Relaxed structures: TiMoN2

Biaxial strain was applied to TiMoN2 in the (0001) plane. Positive strain is tensile. Indices refer to the conventional cell of the ordered crystal (P63/mmc). The atoms and the rest of the lattice relaxed, so that the only stress is the imposed one.

TiMoN2 (P63/mmc), relaxed in LDA (Quantum ESPRESSO):
{"group": "P6_3/mmc", "cell": {"a": 2.817, "c": 10.99}, "sites": [["Mo", "2b", 0, 0, 0.25], ["N", "4f", "1/3", "2/3", 0.1265], ["Ti", "2a", 0, 0, 0]]}

TiMoN2 (P63/mmc), -2% biaxial strain in the (0001) plane, relaxed in LDA (Quantum ESPRESSO):
{"group": "P6_3/mmc", "cell": {"a": 2.761, "c": 11.093}, "sites": [["Mo", "2b", 0, 0, 0.25], ["N", "4f", "1/3", "2/3", 0.1267], ["Ti", "2a", 0, 0, 0]]}

TiMoN2 (P63/mmc), -1% biaxial strain in the (0001) plane, relaxed in LDA (Quantum ESPRESSO):
{"group": "P6_3/mmc", "cell": {"a": 2.789, "c": 11.042}, "sites": [["Mo", "2b", 0, 0, 0.25], ["N", "4f", "1/3", "2/3", 0.1266], ["Ti", "2a", 0, 0, 0]]}

TiMoN2 (P63/mmc), +1% biaxial strain in the (0001) plane, relaxed in LDA (Quantum ESPRESSO):
{"group": "P6_3/mmc", "cell": {"a": 2.846, "c": 10.939}, "sites": [["Mo", "2b", 0, 0, 0.25], ["N", "4f", "1/3", "2/3", 0.1263], ["Ti", "2a", 0, 0, 0]]}

TiMoN2 (P63/mmc), +2% biaxial strain in the (0001) plane, relaxed in LDA (Quantum ESPRESSO):
{"group": "P6_3/mmc", "cell": {"a": 2.874, "c": 10.884}, "sites": [["Mo", "2b", 0, 0, 0.25], ["N", "4f", "1/3", "2/3", 0.1262], ["Ti", "2a", 0, 0, 0]]}

TiMoN2 (P63/mmc), +2% biaxial strain in the (0001) plane, other dimensions held, relaxed in LDA (Quantum ESPRESSO):
{"group": "P6_3/mmc", "cell": {"a": 2.874, "c": 10.99}, "sites": [["Mo", "2b", 0, 0, 0.25], ["N", "4f", "1/3", "2/3", 0.1266], ["Ti", "2a", 0, 0, 0]]}
